Computed properties of Cu4Zn2SiGeSe8 (Amm2)

Cu4Zn2SiGeSe8 was built from Cu2ZnGeSe4 (I-42m) by replacing 50% of the Ge by Si in an ordered pattern.

Method
We optimised the atoms and lattice with plane-wave PBEsol in VASP, keeping the symmetry. We then ran the hybrid HSE06 (VASP) on the result. For comparison we relaxed it with the machine-learned potential PET-OMAD-S+D3(BJ).

Computing times, on virtual CPUs of a shared Intel Xeon server
Method | k-points | One run
PBEsol (VASP) | 4×4×3 | 5.9 min on 2 CPUs
r2SCAN (VASP) | 4×4×3 | 2.9 min on 16 CPUs
MVS (VASP) | 4×4×3 | 6.1 min on 6 CPUs
HSE03 (VASP) | 2×2×2 | 6 min on 8 CPUs
HSE06 (VASP) | 2×2×2 | 7.9 min on 8 CPUs
PET-OMAD-S+D3(BJ) | n/a | under 1 s on 1 CPU
One run is the wall time to compute the 16-atom cell from scratch, at fixed geometry with those k-points, plus any analysis of its bands, orbitals and charges, which differs between methods.

Optical values are for the mean permittivity over polarisations, from direct transitions, broadened by 0.1 eV or more, and lack excitons, local fields and phonons. They have a k-mesh of their own, which can leave them a few per cent off. For HSE06 they come from its own bands, often on a coarser mesh. The onset of absorption is not the band gap. In tests on known crystals, it was typically 23% too low in PBEsol and 8% too low in r2SCAN, but 9% too high with the hybrid HSE06. They have a k-mesh of their own (6×6×4), which can leave them a few per cent off. In tests on transparent crystals, the index at 589 nm was typically 11% too high in PBEsol and 6% too high in r2SCAN, and 3 or 4% off with the hybrid HSE06.

Structure
Orthorhombic, Amm2 (No. 38), with a = 7.833 Å, b = 7.824 Å, c = 11.039 Å
Cu 8f (0.247, 0.251, 0.2501)
Zn 2a (0, 0, 0.0021), 2b (1/2, 0, 0.4976)
Si 2a (0, 0, 0.5002)
Ge 2b (1/2, 0, 0.0000)
Se 4d (0, 0.239, 0.3749), 4e (1/2, 0.255, 0.3674), 4c (0.254, 0, 0.1314), 4c (0.238, 0, 0.6260)

Stability
At 0 K, PET-OMAD-S+D3(BJ) finds no imaginary vibration in a supercell of 64 atoms.

Properties
Band gap (eV): PBEsol gives 0.00, HSE06 gives 1.01
Formation energy (eV/atom): PBEsol gives −0.359, PET-OMAD-S+D3(BJ) gives −0.296
Volume per atom (Å³): PBEsol gives 21.14, PET-OMAD-S+D3(BJ) gives 20.35
Onset of strong absorption (10 per μm), in eV: HSE06 gives 2.19
Reflectance at 589 nm (%): PBEsol gives 29.3, HSE06 gives 25.9
Refractive index at 589 nm: PBEsol gives 3.15, HSE06 gives 3.01

It has no band gap in PBEsol. r2SCAN in the program VASP disagrees on the onset of strong absorption (10 per μm), giving 1.63 eV.